Relaxed structures: Ca2P

Films of Ca2P with (10-11) faces were cut to different thicknesses. Each has the bulk's composition, and bare surfaces. The in-plane lattice was held at the bulk's, and all atoms relaxed.

Ca2P (R-3m), relaxed in PBEsol (VASP):
{"group": "R-3m", "cell": {"a": 4.162, "c": 20.126}, "sites": [["Ca", "6c", 0, 0, 0.2613], ["P", "3a", 0, 0, 0]]}

The (10-11) surface of Ca2P (R-3m), 3.5 Å film, relaxed in PBEsol (VASP):
3
Lattice="7.123 0.046 0 -1.2419 3.973 0 0 0 14.8375" pbc="T T F"
Ca 0.954 0.298 6.943
P 5.867 1.834 7.419
Ca 3.656 3.324 7.894

The (10-11) surface of Ca2P (R-3m), 7.1 Å film, relaxed in PBEsol (VASP):
6
Lattice="7.123 0.046 0 -1.2419 3.973 0 0 0 18.3828" pbc="T T F"
Ca 1.067 0.333 7.04
P 5.943 1.858 7.378
Ca 3.738 3.349 8.288
Ca -0.384 2.06 10.095
P 4.534 3.598 11.005
Ca 3.53 1.103 11.343

The (10-11) surface of Ca2P (R-3m), 10.6 Å film, relaxed in PBEsol (VASP):
9
Lattice="7.123 0.046 0 -1.2419 3.973 0 0 0 21.9282" pbc="T T F"
Ca 0.963 0.301 6.908
P 5.886 1.84 7.373
Ca 3.697 3.336 8.342
Ca -0.309 2.084 10.069
P 4.61 3.622 10.964
Ca 3.649 1.14 11.859
Ca 5.524 3.907 13.587
P 4.577 1.431 14.555
Ca 2.377 2.923 15.02

The (10-11) surface of Ca2P (R-3m), 14.2 Å film, relaxed in PBEsol (VASP):
12
Lattice="7.123 0.046 0 -1.2419 3.973 0 0 0 25.4735" pbc="T T F"
Ca 0.967 0.302 6.905
P 5.886 1.84 7.372
Ca 3.703 3.338 8.361
Ca -0.291 2.09 10.053
P 4.649 3.634 10.984
Ca 3.675 1.149 11.84
Ca 5.532 3.91 13.633
P 4.557 1.424 14.49
Ca 2.375 2.923 15.421
Ca 5.503 1.72 17.112
P 3.321 3.219 18.101
Ca 2.359 0.737 18.568
